Relaxed structures from a DFT study of In on Mg's site in MgF2 (P42/mnm)

They can include metastable forms and reference structures, such as a clean host or a free molecule. Learned potentials proposed many of the starting structures, and made any amorphous part.

A periodic cell (F52InMg25, charge +1), relaxed in HSE06:
78
Lattice="9.2388 0 -3.0447 0 4.6194 -9.1341 4.6194 9.2388 0" pbc="T T T"
F 10.167 8.312 -10.654
F 10.14 12.934 -10.651
F 8.312 5.541 -10.576
Mg 6.876 6.973 -10.639
F 8.341 10.107 -10.641
Mg 11.486 11.493 -10.618
F 10.642 6.017 -9.151
F 12.449 12.463 -9.151
In 0.004 4.621 -9.133
Mg 4.624 4.626 -9.134
F 6.012 6.03 -9.134
F 1.458 6.064 -9.137
F 7.837 7.824 -9.134
F 3.24 7.857 -9.137
Mg 9.253 9.194 -9.12
Mg 4.622 9.267 -9.142
F 10.623 10.617 -9.106
F 5.998 10.699 -9.137
F 7.803 12.486 -9.139
Mg 9.24 4.617 -9.024
F 12.956 10.171 -7.65
F 5.518 3.709 -7.617
F 3.707 5.538 -7.618
F 8.316 5.523 -7.573
Mg 6.923 6.935 -7.602
Mg 2.377 6.982 -7.579
F 10.156 8.31 -7.599
F 5.538 8.352 -7.635
F 8.343 10.12 -7.618
F 3.702 10.162 -7.622
Mg 6.991 11.509 -7.601
Mg 11.537 11.555 -7.609
F 0.929 3.694 -7.532
F 3.228 3.219 -6.091
F 7.825 3.214 -6.082
Mg 4.617 4.631 -6.095
Mg 9.224 4.602 -6.058
F 6.015 6.025 -6.091
F 10.626 5.996 -6.113
F 7.848 7.832 -6.087
F 3.237 7.861 -6.066
Mg 9.246 9.226 -6.083
Mg 4.638 9.256 -6.12
F 6.038 10.644 -6.096
F 10.635 10.638 -6.087
Mg 2.325 2.303 -4.569
Mg 6.872 2.349 -4.578
F 5.52 3.737 -4.56
F 10.161 3.695 -4.557
F 3.707 5.548 -4.579
Mg 2.312 6.929 -4.567
Mg 6.94 6.922 -4.576
Mg 11.485 6.875 -4.6
F 5.547 8.334 -4.606
F 10.156 8.32 -4.56
F 8.345 10.149 -4.561
F 12.934 10.163 -4.647
F 0.907 3.687 -4.528
F 8.325 5.505 -4.543
Mg 4.624 9.24 -3.155
F 3.239 3.24 -3.072
Mg 4.61 4.663 -3.058
F 1.414 1.394 -3.028
F 6.06 1.371 -3.039
F 7.865 3.158 -3.041
Mg 9.241 4.59 -3.036
F 6.025 6.034 -3.044
F 10.623 6.001 -3.041
F 3.222 7.84 -3.027
F 7.851 7.827 -3.045
F 12.405 7.793 -3.041
Mg 9.239 9.231 -3.044
Mg 2.377 2.364 -1.559
F 5.55 8.316 -1.601
F 3.723 0.923 -1.527
F 5.522 3.75 -1.537
F 3.696 5.546 -1.524
Mg 6.987 6.885 -1.539

A periodic cell (F52InMg25, net moment 1 μB), relaxed in HSE06:
78
Lattice="9.2388 0 -3.0447 0 4.6194 -9.1341 4.6194 9.2388 0" pbc="T T T"
Mg 6.876 6.961 -10.631
F 10.163 8.321 -10.635
F 8.334 10.106 -10.641
Mg 11.477 11.486 -10.621
F 10.122 12.928 -10.632
F 8.249 5.597 -10.409
Mg 4.603 4.639 -9.132
F 10.653 6.035 -9.131
F 5.958 6.065 -9.111
F 1.565 6.156 -9.138
F 3.278 7.898 -9.137
F 7.797 7.873 -9.114
Mg 9.238 9.2 -9.119
Mg 4.636 9.292 -9.142
F 10.61 10.611 -9.101
F 6.016 10.693 -9.136
F 12.431 12.449 -9.131
F 7.817 12.48 -9.136
Mg 9.235 4.619 -9.032
F 12.954 10.167 -7.665
F 5.516 3.716 -7.627
F 3.718 5.542 -7.592
F 8.316 5.538 -7.558
Mg 6.917 6.936 -7.605
Mg 2.382 6.99 -7.582
F 10.147 8.314 -7.598
F 5.541 8.358 -7.628
F 8.334 10.127 -7.618
F 3.701 10.153 -7.607
Mg 6.982 11.526 -7.591
Mg 11.534 11.552 -7.61
F 0.984 3.642 -7.363
F 3.28 3.189 -6.069
F 7.787 3.259 -6.102
Mg 4.63 4.623 -6.092
Mg 9.22 4.601 -6.062
F 6.019 6.023 -6.088
F 10.62 5.992 -6.117
F 7.845 7.835 -6.09
F 3.243 7.866 -6.061
Mg 9.233 9.235 -6.086
Mg 4.643 9.256 -6.116
F 6.076 10.599 -6.076
F 10.582 10.669 -6.109
F 12.878 10.216 -4.819
Mg 2.33 2.306 -4.568
Mg 6.88 2.332 -4.588
F 5.529 3.731 -4.56
F 10.162 3.703 -4.571
F 3.716 5.544 -4.58
Mg 2.312 6.929 -4.567
Mg 6.947 6.922 -4.574
Mg 11.482 6.867 -4.596
F 5.548 8.319 -4.62
F 10.145 8.315 -4.586
F 8.347 10.142 -4.551
F 0.909 3.69 -4.513
F 8.323 5.499 -4.55
F 3.253 3.247 -3.077
Mg 4.624 4.658 -3.06
F 6.065 5.985 -3.064
F 7.904 7.794 -3.067
Mg 4.629 9.237 -3.146
In 9.238 0.001 -3.044
F 1.432 1.407 -3.047
F 6.046 1.378 -3.042
F 7.847 3.163 -3.042
Mg 9.227 4.565 -3.036
F 10.585 5.959 -3.042
F 12.3 7.699 -3.04
F 3.21 7.821 -3.048
Mg 9.26 9.219 -3.047
F 5.612 8.261 -1.765
Mg 2.387 2.371 -1.558
F 3.741 0.93 -1.546
F 5.529 3.752 -1.537
F 3.7 5.536 -1.543
Mg 6.986 6.897 -1.547

A periodic cell (F52InMg25, charge -1), relaxed in HSE06:
78
Lattice="9.2388 0 -3.0447 0 4.6194 -9.1341 4.6194 9.2388 0" pbc="T T T"
Mg 6.909 6.924 -10.643
F 10.163 8.346 -10.621
F 8.352 10.094 -10.647
Mg 11.459 11.514 -10.634
F 10.067 12.924 -10.586
F 8.258 5.603 -10.401
Mg 4.648 9.291 -9.16
Mg 4.573 4.651 -9.126
F 5.938 6.069 -9.11
F 10.644 6.074 -9.108
F 1.479 6.305 -9.148
F 3.297 7.909 -9.146
F 7.789 7.879 -9.11
Mg 9.242 9.197 -9.123
F 6.076 10.634 -9.148
F 10.616 10.614 -9.11
F 7.84 12.446 -9.128
F 12.407 12.462 -9.124
In 4.84 13.566 -9.145
Mg 9.215 4.649 -9.038
F 12.951 10.182 -7.697
F 5.519 3.735 -7.636
F 3.686 5.527 -7.581
F 8.303 5.556 -7.554
Mg 6.902 6.941 -7.612
Mg 2.345 6.986 -7.6
F 10.143 8.322 -7.6
F 5.52 8.351 -7.64
F 8.348 10.121 -7.632
F 3.73 10.207 -7.637
Mg 6.998 11.509 -7.577
Mg 11.529 11.562 -7.615
F 1.129 3.569 -7.021
F 7.776 3.27 -6.114
Mg 4.644 4.607 -6.086
Mg 9.211 4.619 -6.068
F 6.014 6.017 -6.097
F 10.628 6.005 -6.12
F 7.819 7.845 -6.104
F 3.226 7.879 -6.092
Mg 4.634 9.265 -6.14
Mg 9.211 9.251 -6.09
F 6.139 10.512 -6.061
F 10.578 10.672 -6.125
F 3.391 3.11 -6.042
F 12.89 10.217 -4.841
F 5.506 8.298 -4.681
Mg 2.322 2.324 -4.582
Mg 6.917 2.293 -4.587
F 5.55 3.708 -4.562
F 10.162 3.737 -4.602
F 3.727 5.535 -4.581
F 8.319 5.5 -4.572
Mg 2.32 6.939 -4.572
Mg 6.933 6.934 -4.569
Mg 11.474 6.893 -4.598
F 10.104 8.312 -4.647
F 0.903 3.715 -4.47
F 8.341 10.131 -4.527
Mg 4.616 9.265 -3.159
F 1.418 1.446 -3.083
F 3.255 3.252 -3.068
Mg 9.227 4.548 -3.051
Mg 4.646 4.635 -3.061
F 6.125 5.895 -3.093
F 10.597 5.909 -3.05
F 8.014 7.713 -3.107
F 3.197 7.832 -3.071
F 6.028 1.38 -3.044
F 7.839 3.176 -3.047
F 12.03 7.837 -3.045
Mg 9.284 9.199 -3.05
F 5.769 8.194 -2.116
F 3.704 0.913 -1.55
Mg 2.351 2.368 -1.563
Mg 7.018 6.881 -1.574
F 5.535 3.723 -1.538
F 3.735 5.576 -1.548

A periodic cell (F52InMg25, charge +1), relaxed in DD-RSH-CAM:
78
Lattice="9.2388 0 -3.0447 0 4.6194 -9.1341 4.6194 9.2388 0" pbc="T T T"
F 10.161 8.318 -10.655
F 10.136 12.942 -10.652
F 8.322 5.533 -10.587
Mg 6.875 6.977 -10.639
F 8.349 10.104 -10.644
Mg 11.489 11.496 -10.619
In 0.004 4.621 -9.133
Mg 4.626 4.627 -9.134
F 6.019 6.037 -9.135
F 10.646 6.022 -9.149
F 1.452 6.06 -9.137
F 3.229 7.848 -9.138
F 7.831 7.821 -9.134
Mg 9.253 9.197 -9.121
Mg 4.619 9.263 -9.141
F 10.632 10.624 -9.11
F 6.009 10.697 -9.137
F 7.801 12.473 -9.139
F 12.445 12.457 -9.148
Mg 9.24 4.617 -9.024
F 5.513 3.717 -7.617
F 3.712 5.534 -7.62
F 8.325 5.517 -7.575
Mg 6.924 6.935 -7.602
Mg 2.373 6.979 -7.58
F 10.151 8.317 -7.601
F 5.528 8.357 -7.633
F 8.351 10.116 -7.616
F 3.708 10.156 -7.622
F 12.96 10.161 -7.647
Mg 6.993 11.504 -7.6
Mg 11.536 11.554 -7.609
F 0.92 3.703 -7.543
F 3.222 3.212 -6.093
F 7.819 3.209 -6.082
Mg 4.615 4.633 -6.096
Mg 9.226 4.603 -6.059
F 6.022 6.031 -6.092
F 10.633 6.005 -6.108
F 7.841 7.827 -6.086
F 3.229 7.852 -6.071
Mg 9.247 9.224 -6.082
Mg 4.636 9.255 -6.119
F 6.044 10.649 -6.096
F 10.641 10.645 -6.085
Mg 2.327 2.304 -4.569
Mg 6.87 2.354 -4.579
F 5.512 3.742 -4.562
F 10.155 3.702 -4.557
F 3.712 5.541 -4.577
Mg 2.312 6.929 -4.567
Mg 6.939 6.922 -4.576
Mg 11.489 6.878 -4.599
F 5.538 8.34 -4.603
F 10.151 8.324 -4.558
F 8.35 10.14 -4.562
F 12.943 10.155 -4.635
F 0.902 3.696 -4.531
F 8.335 5.501 -4.545
Mg 4.624 9.241 -3.155
F 3.231 3.233 -3.068
Mg 4.61 4.66 -3.057
F 1.418 1.4 -3.031
F 6.062 1.384 -3.039
F 7.854 3.16 -3.041
Mg 9.244 4.593 -3.037
F 6.032 6.037 -3.044
F 10.634 6.01 -3.04
F 3.217 7.835 -3.029
F 7.844 7.82 -3.043
F 12.41 7.797 -3.041
Mg 9.237 9.23 -3.044
Mg 2.373 2.361 -1.559
F 5.54 8.325 -1.591
F 3.727 0.916 -1.526
F 5.514 3.753 -1.534
F 3.702 5.54 -1.523
Mg 6.988 6.88 -1.54

A periodic cell (F52InMg25, net moment 1 μB), relaxed in DD-RSH-CAM:
78
Lattice="9.2388 0 -3.0447 0 4.6194 -9.1341 4.6194 9.2388 0" pbc="T T T"
Mg 6.885 6.956 -10.621
F 10.151 8.328 -10.635
F 8.333 10.107 -10.644
Mg 11.48 11.488 -10.631
F 10.116 12.936 -10.635
F 8.259 5.59 -10.396
Mg 4.605 4.637 -9.13
F 10.664 6.045 -9.125
F 5.971 6.063 -9.107
F 1.567 6.161 -9.137
F 3.278 7.898 -9.136
F 7.799 7.866 -9.108
Mg 9.235 9.209 -9.12
Mg 4.639 9.286 -9.142
F 10.618 10.621 -9.114
F 6.025 10.695 -9.136
F 12.423 12.438 -9.128
F 7.807 12.47 -9.136
Mg 9.236 4.618 -9.022
F 12.958 10.158 -7.669
F 5.507 3.723 -7.626
F 3.725 5.536 -7.592
F 8.325 5.531 -7.556
Mg 6.919 6.937 -7.603
Mg 2.377 6.988 -7.591
F 10.14 8.322 -7.604
F 5.535 8.365 -7.623
F 3.712 10.147 -7.608
F 8.337 10.127 -7.616
Mg 6.976 11.528 -7.58
Mg 11.53 11.551 -7.613
F 0.978 3.649 -7.352
F 3.27 3.187 -6.065
F 7.787 3.25 -6.109
Mg 4.629 4.622 -6.09
Mg 9.221 4.603 -6.062
F 6.026 6.027 -6.09
F 10.63 6.001 -6.106
F 7.837 7.83 -6.088
F 3.232 7.856 -6.072
Mg 9.234 9.235 -6.089
Mg 4.641 9.254 -6.116
F 6.075 10.608 -6.069
F 10.592 10.671 -6.114
F 12.884 10.209 -4.83
Mg 2.333 2.306 -4.565
Mg 6.886 2.33 -4.598
F 5.526 3.73 -4.562
F 10.151 3.71 -4.57
F 3.723 5.535 -4.575
F 8.328 5.492 -4.555
Mg 2.312 6.929 -4.566
Mg 6.945 6.921 -4.575
Mg 11.486 6.869 -4.588
F 5.538 8.326 -4.622
F 10.139 8.321 -4.586
F 8.356 10.135 -4.553
F 0.905 3.699 -4.509
Mg 4.628 9.239 -3.156
F 3.244 3.236 -3.064
Mg 4.628 4.649 -3.058
F 6.063 5.992 -3.07
F 3.2 7.813 -3.053
F 7.892 7.795 -3.071
F 1.441 1.419 -3.05
F 6.056 1.387 -3.043
F 7.838 3.162 -3.042
Mg 9.225 4.572 -3.036
F 10.586 5.96 -3.042
F 12.298 7.695 -3.042
Mg 9.258 9.221 -3.048
F 5.603 8.268 -1.779
Mg 6.977 6.902 -1.557
F 3.748 0.921 -1.544
Mg 2.383 2.368 -1.547
F 5.53 3.751 -1.535
F 3.712 5.529 -1.543
In 0.001 0.002 0

A periodic cell (F52InMg25, charge -1), relaxed in DD-RSH-CAM:
78
Lattice="9.2388 0 -3.0447 0 4.6194 -9.1341 4.6194 9.2388 0" pbc="T T T"
F 8.342 10.094 -10.652
Mg 6.905 6.926 -10.628
F 10.145 8.346 -10.612
Mg 11.447 11.493 -10.633
F 10.065 12.929 -10.597
F 8.242 5.619 -10.331
Mg 4.659 9.293 -9.158
Mg 4.582 4.645 -9.127
F 5.946 6.071 -9.101
F 10.666 6.081 -9.105
F 1.55 6.33 -9.144
F 3.314 7.929 -9.144
F 7.779 7.883 -9.101
Mg 9.226 9.206 -9.12
F 6.072 10.648 -9.146
F 10.606 10.619 -9.112
F 7.835 12.444 -9.129
F 12.393 12.441 -9.122
In 4.78 13.651 -9.147
Mg 9.227 4.636 -9.021
F 12.96 10.164 -7.701
F 5.508 3.732 -7.633
F 3.707 5.531 -7.587
Mg 6.908 6.936 -7.61
Mg 2.364 7.007 -7.593
F 10.134 8.329 -7.609
F 5.529 8.361 -7.636
F 8.344 10.123 -7.619
F 3.73 10.182 -7.631
Mg 6.993 11.52 -7.567
Mg 11.529 11.554 -7.618
F 8.314 5.543 -7.548
F 1.119 3.571 -7.026
F 7.768 3.263 -6.124
Mg 4.643 4.607 -6.089
Mg 9.21 4.61 -6.064
F 6.024 6.019 -6.099
F 10.624 6.007 -6.118
F 7.82 7.833 -6.104
F 3.231 7.874 -6.087
Mg 9.218 9.242 -6.093
Mg 4.646 9.263 -6.14
F 6.134 10.534 -6.056
F 10.578 10.675 -6.134
F 3.371 3.125 -6.034
F 12.872 10.233 -4.907
F 5.515 8.311 -4.69
Mg 2.329 2.323 -4.577
Mg 6.91 2.298 -4.605
F 5.544 3.714 -4.567
F 10.149 3.732 -4.597
F 3.737 5.527 -4.582
F 8.322 5.486 -4.573
Mg 2.318 6.937 -4.571
Mg 6.935 6.929 -4.575
Mg 11.461 6.872 -4.604
F 10.102 8.313 -4.642
F 0.901 3.72 -4.459
F 8.357 10.127 -4.538
Mg 4.63 9.255 -3.173
F 1.443 1.454 -3.08
F 3.262 3.25 -3.068
Mg 4.653 4.636 -3.064
F 6.122 5.909 -3.102
F 7.994 7.722 -3.113
F 3.184 7.816 -3.078
Mg 9.278 9.201 -3.054
F 6.048 1.376 -3.046
F 7.833 3.16 -3.047
Mg 9.219 4.542 -3.048
F 10.572 5.894 -3.05
F 12.027 7.754 -3.048
F 5.755 8.189 -2.114
Mg 2.373 2.385 -1.562
Mg 7.007 6.889 -1.583
F 3.728 0.918 -1.547
F 5.539 3.736 -1.542
F 3.738 5.554 -1.549
